Orthorhombic GeWO5 from first principles

GeWO5 was modelled from SnWO5 (Pm; itself made from Ta2O5 by substitution) by replacing Sn by Ge.

How was it computed?
VASP relaxed the cell in PBEsol, with PBE PAW potentials (O, Ge_d, W_sv), a 520 eV cutoff, Gaussian smearing of 0.1 eV. A copy was also relaxed with the machine-learned potential PET-OMAD-S.

Computing times, on virtual CPUs of a shared server
Method | k-points | One run
PBEsol (VASP) | 10×10×6 | 3.8 min on 2 CPUs
PET-OMAD-S | n/a | under 1 s on 1 CPU
One run is the wall time to compute the 7-atom cell from scratch, at fixed geometry with those k-points, plus any analysis of its bands, orbitals and charges, which differs between methods.

A machine-learned potential finds that this structure, once disturbed, distorts and gains at least 80 meV per atom. The density of states is a broadened average over interpolated bands, and can be 20% or more from the value at the Fermi level itself.

Where are the atoms?
{"space_group": "Amm2 (No. 38)", "abc_angstrom": [3.701, 3.741, 12.576], "angles": [90, 90, 90], "sites": [["O", "2b", 0.5, 0, 0.8509], ["O", "2b", 0.5, 0, 0.1515], ["O", "2a", 0, 0, 0.3118], ["O", "2a", 0, 0, 0.6769], ["O", "2a", 0, 0, 0.0039], ["Ge", "2a", 0, 0, 0.857], ["W", "2a", 0, 0, 0.1479]]}

What does the calculation predict?
Property | Method and value
Formation energy (eV/atom) | PBEsol gives −1.794
Volume per atom (Å³) | PBEsol gives 12.44, PET-OMAD-S gives 12.42
Bulk modulus (GPa) | PET-OMAD-S gives 191
Density of states at E_F (states/eV per atom) | PBEsol gives 0.12

It has no band gap in PBEsol, and the states at the Fermi level are mainly O p and W d.

What is known of its stability?
At 0 K, PET-OMAD-S finds it unstable, with imaginary vibration in a supercell of 56 atoms (down to 103i cm⁻¹).